Crystal record: Cr2NbTe6 (P-31m)

This crystal was derived from Cr2SbTe6 (P-31m) by replacing Sb by Nb.

How was it computed?
We optimised the atoms and lattice with plane-wave PBEsol in VASP, keeping the symmetry. We then ran the hybrid HSE06 (VASP) on the result.

Computing times, on virtual CPUs of a shared Intel Xeon server
Method | k-points | One run
PBEsol (VASP) | 5×5×5 | not given
SCAN+rVV10 (VASP) | 5×5×5 | not given
r2SCAN+rVV10 (VASP) | 5×5×5 | not given
HSE06 (VASP) | 3×3×3 | not given
PBEsol+DMFT (w2dynamics) | 6×6×6 | 13 min on 8 CPUs
One run is the wall time to compute the 9-atom cell from scratch, at fixed geometry with those k-points, plus any analysis of its bands, orbitals and charges, which differs between methods. DMFT's k-points and times are for primitive cells, which can have fewer atoms, and one run covers its bands and all the iterations of its loop.

The cell's proportions changed by 25% as it relaxed. A machine-learned potential finds that this structure, once disturbed, distorts and gains at least 16 meV per atom. The anisotropy is the energy with the spins across an axis, as a mean over such directions, less that with them along it. Here that axis is the crystal's main axis of symmetry. It is the spin-orbit part alone, with no dipolar or shape energy, for a perfectly ordered crystal at 0 K, from the magnetic force theorem on a finer k-mesh than the one listed (in the first method, 12×12×10). In tests on 17 metals, PBEsol gave the measured sign for 16, but came within a factor of two for only 10. A semiconductor whose gap it closes can get the wrong sign, as MnTe did. Bulk Cr2NbTe6 was computed with parallel spins. At its relaxed geometry under PBEsol, one antiparallel start ends about 35 meV per magnetic atom lower, so the moment, gap and stability given are not the ground state's.

What does the calculation predict?
Formation energy (eV/atom): PBEsol gives −0.209
Spin moment per atom (μB): PBEsol gives 0.50, HSE06 gives 0.66
Volume per atom (Å³): PBEsol gives 25.04
Magnetocrystalline anisotropy (positive for an easy axis), in meV/atom: PBEsol gives −0.189

It has no band gap in PBEsol, and the states at the Fermi level are mainly Cr d, Te p and Nb d. r2SCAN+rVV10 in the program VASP disagrees on the formation energy, giving −0.394 eV/atom. The machine-learned potential SevenNet-l3i5 has no result, as it relaxes the crystal to another structure. Dynamical mean-field theory (PBEsol+DMFT in w2dynamics; U = 4.5 eV and J = 0.7 eV on Cr d; U = 3 eV and J = 0.48 eV on Nb d; a static U of 2 eV on Te p) describes the paramagnet at 600 K. Such results depend on U and J, and some true Mott insulators stay metals. The paramagnet is a bad metal, in which d electrons of Cr scatter too strongly to form quasiparticles, so it has no mass enhancement. It has unscreened d moments of up to 2.9 μB.

Where are the atoms?
The crystal is trigonal, P-31m (No. 162), with a = 6.363 Å, c = 6.427 Å. Its sites are Cr 2c (1/3, 2/3, 0); Nb 1a (0, 0, 0); Te 6k (0, 0.3454, 0.261).